Relaxed structures: In2TeSe

One point defect at a time was put into In2TeSe: Te-on-Se antisite (site 4 of 4); Te vacancy (site 1 of 4); Te vacancy (site 2 of 4). The perfect cell has 32 atoms. Its lattice was held, and the atoms relaxed.

A neutral Te-on-Se antisite (site 4 of 4) in In2TeSe (P1), 32-atom cell, relaxed in PBE+D3(BJ):
32
Lattice="6.4207 0.0009 0.0026 -2.8709 0.0551 -8.0975 -1.0412 17.4597 -1.7909" pbc="T T T"
In 1.202 17.464 -9.423
Se 0.588 11.543 -9.246
Se -0.882 15.85 -8.706
Se -2.497 10.498 -8.156
In 3.34 4.244 -8.075
Te 2.495 14.732 -7.624
In 1.835 8.942 -7.417
In 0.727 4.554 -7.075
In 0.377 12.965 -6.884
In -0.828 9.077 -6.476
Te -1.351 2.683 -6.341
In -1.111 17.198 -6.324
In -2.28 13.027 -5.939
Te 3.495 7.261 -5.741
In 2.647 17.386 -5.373
Te 1.997 1.611 -5.222
Se 2.025 11.523 -5.2
Te 0.45 6.115 -4.659
Se 0.554 15.795 -4.641
Se -1.06 10.483 -4.109
In 4.817 4.229 -3.882
Te 3.936 14.701 -3.563
In 3.259 8.935 -3.387
In 2.139 4.453 -2.995
In 1.816 12.935 -2.834
In 0.598 9.04 -2.433
Se 0.091 2.804 -2.297
In 0.323 17.201 -2.282
In -0.84 12.982 -1.888
Te 4.901 7.244 -1.701
Te 3.442 1.594 -1.234
Te 1.852 6.102 -0.627

A neutral Te vacancy (site 1 of 4) in In2TeSe (P1), 32-atom cell, relaxed in PBE+D3(BJ):
31
Lattice="6.4207 0.0009 0.0026 -2.8709 0.0551 -8.0975 -1.0412 17.4597 -1.7909" pbc="T T T"
Se 0.675 11.561 -9.223
Te -1.029 6.1 -8.692
Se -0.916 15.863 -8.681
Se -2.356 10.499 -8.206
In 3.33 4.203 -7.972
In 2.162 0.06 -7.587
Te 2.492 14.765 -7.585
In 1.792 9.26 -7.466
In 0.653 4.43 -7.044
In 0.464 12.925 -6.883
In -0.813 8.911 -6.43
Se -1.416 2.806 -6.298
In -2.299 12.711 -6.324
In -1.181 17.179 -6.232
Te 3.337 7.321 -5.777
In 2.528 17.32 -5.377
Te 1.917 1.61 -5.18
Se 2.034 11.537 -5.168
Te 0.377 6.09 -4.667
Se 0.451 15.745 -4.535
Se -1.041 10.451 -4.126
In 4.728 4.201 -3.947
In 3.295 8.924 -3.364
In 2.069 4.439 -2.984
In 2.47 13.589 -2.972
In 0.609 8.958 -2.525
Se -0.008 2.813 -2.277
In 0.223 17.184 -2.221
In -0.447 12.717 -1.948
Te 4.89 7.292 -1.605
Te 3.317 1.583 -1.199

A neutral Te vacancy (site 2 of 4) in In2TeSe (P1), 32-atom cell, relaxed in PBE+D3(BJ):
31
Lattice="6.4207 0.0009 0.0026 -2.8709 0.0551 -8.0975 -1.0412 17.4597 -1.7909" pbc="T T T"
In 1.256 17.451 -9.467
Se 0.433 11.569 -9.194
Se -0.839 15.866 -8.734
Se -2.594 10.498 -8.175
In 3.445 4.126 -8.062
Te 2.538 14.683 -7.706
In 1.385 9.257 -7.39
In 0.789 4.472 -7.135
In 0.379 13.067 -6.783
Se -1.252 2.847 -6.355
In -1.041 17.246 -6.363
In -1.535 8.466 -6.283
In -2.306 12.994 -5.959
In 2.725 17.333 -5.396
Te 2.104 1.608 -5.265
Se 1.995 11.545 -5.172
Te 0.645 6.17 -4.795
Se 0.596 15.798 -4.662
Se -1.055 10.492 -4.102
In -1.447 4.275 -3.979
Te 4.069 14.653 -3.553
In 2.264 4.484 -3.057
In 3.275 9.269 -2.973
In 1.778 13.127 -2.884
Se 0.19 2.813 -2.365
In 0.51 9.05 -2.408
In 0.376 17.227 -2.302
In -0.814 12.675 -1.856
Te 4.887 7.209 -1.737
Te 3.5 1.599 -1.273
Te 1.873 6.068 -0.621
